Relaxed structures: Sr3PtAl2InSn2

In Sr3PtAl2InSn2, every Sn atom was replaced by Si, Ge, Sb or Pb. Each began in the structure of Sr3PtAl2InSn2, and the atoms and the lattice relaxed within its symmetry.

Sr3PtAl2InSn2 (Amm2), relaxed in PBEsol (VASP):
{"group": "Amm2", "cell": {"a": 4.594, "b": 12.943, "c": 7.644}, "sites": [["Al", "4e", 0.5, 0.1067, 0.8892], ["In", "2b", 0.5, 0, 0.2275], ["Pt", "2a", 0, 0, 0.9814], ["Sn", "4e", 0.5, 0.1717, 0.5043], ["Sr", "2a", 0, 0, 0.5901], ["Sr", "4d", 0, 0.204, 0.207]]}

Sr3PtAl2InSi2 (Amm2), relaxed in PBEsol (VASP):
{"group": "Amm2", "cell": {"a": 4.519, "b": 12.3, "c": 7.299}, "sites": [["Al", "4e", 0.5, 0.1141, 0.8828], ["In", "2b", 0.5, 0, 0.2377], ["Pt", "2a", 0, 0, 0.9816], ["Si", "4e", 0.5, 0.1725, 0.5047], ["Sr", "2a", 0, 0, 0.5774], ["Sr", "4d", 0, 0.2117, 0.2141]]}

Sr3PtAl2InGe2 (Amm2), relaxed in PBEsol (VASP):
{"group": "Amm2", "cell": {"a": 4.502, "b": 12.441, "c": 7.385}, "sites": [["Al", "4e", 0.5, 0.1119, 0.8852], ["Ge", "4e", 0.5, 0.1723, 0.5043], ["In", "2b", 0.5, 0, 0.2347], ["Pt", "2a", 0, 0, 0.9809], ["Sr", "2a", 0, 0, 0.5783], ["Sr", "4d", 0, 0.2114, 0.2136]]}

Sr3PtAl2InSb2 (Amm2), relaxed in PBEsol (VASP):
{"group": "Amm2", "cell": {"a": 4.48, "b": 13.091, "c": 7.92}, "sites": [["Al", "4e", 0.5, 0.1047, 0.8953], ["In", "2b", 0.5, 0, 0.2172], ["Pt", "2a", 0, 0, 0.9698], ["Sb", "4e", 0.5, 0.1748, 0.5062], ["Sr", "2a", 0, 0, 0.5946], ["Sr", "4d", 0, 0.1994, 0.2076]]}

Sr3PtAl2InPb2 (Amm2), relaxed in PBEsol (VASP):
{"group": "Amm2", "cell": {"a": 4.588, "b": 13.161, "c": 7.762}, "sites": [["Al", "4e", 0.5, 0.1039, 0.8923], ["In", "2b", 0.5, 0, 0.2241], ["Pb", "4e", 0.5, 0.1717, 0.5041], ["Pt", "2a", 0, 0, 0.981], ["Sr", "2a", 0, 0, 0.5935], ["Sr", "4d", 0, 0.2018, 0.2044]]}

Sr3PtAl2InGe2 (Amm2), held on the lattice of Sr3PtAl2InSn2, relaxed in r2SCAN (VASP):
{"group": "Amm2", "cell": {"a": 4.646, "b": 13.062, "c": 7.734}, "sites": [["Al", "4e", 0.5, 0.1069, 0.8926], ["Ge", "4e", 0.5, 0.1719, 0.5], ["In", "2b", 0.5, 0, 0.233], ["Pt", "2a", 0, 0, 0.9795], ["Sr", "2a", 0, 0, 0.5827], ["Sr", "4d", 0, 0.2113, 0.2098]]}

Sr3PtAl2InGe2 (Amm2), held on the lattice of Sr3PtAl2InSn2, relaxed in PBEsol (VASP):
{"group": "Amm2", "cell": {"a": 4.594, "b": 12.943, "c": 7.643}, "sites": [["Al", "4e", 0.5, 0.1087, 0.8894], ["Ge", "4e", 0.5, 0.1718, 0.5022], ["In", "2b", 0.5, 0, 0.2331], ["Pt", "2a", 0, 0, 0.9802], ["Sr", "2a", 0, 0, 0.5824], ["Sr", "4d", 0, 0.2104, 0.2105]]}
